Relaxed structures: SiC

Films of SiC with (110) faces were cut to different thicknesses. Hydrogen caps every broken bond. The in-plane lattice was held at the bulk's, and all atoms relaxed.

The (110) surface of SiC (F-43m), 20.0 Å film, hydrogen-capped, relaxed in PBEsol (GPAW):
30
Lattice="4.3645 0 0 0 3.0861 0 0 0 33.8947" pbc="T T F"
H 0.251 0 6.447
H 2.796 1.543 6.803
Si 1.103 0 7.695
C 2.161 1.543 7.712
C 0.002 0 9.225
Si 3.28 1.543 9.229
Si 1.095 0 10.77
C 2.186 1.543 10.771
C 0.003 0 12.314
Si 3.276 1.543 12.315
Si 1.094 0 13.858
C 2.185 1.543 13.859
C 0.003 0 15.403
Si 3.276 1.543 15.403
Si 1.093 0 16.947
C 2.185 1.543 16.947
C 0.003 0 18.492
Si 3.276 1.543 18.492
Si 1.094 0 20.036
C 2.185 1.543 20.036
C 0.003 0 21.581
Si 3.276 1.543 21.58
Si 1.095 0 23.125
C 2.186 1.543 23.124
C 0.002 0 24.67
Si 3.28 1.543 24.666
Si 1.103 0 26.199
C 2.161 1.543 26.182
H 2.796 1.543 27.092
H 0.251 0 27.448
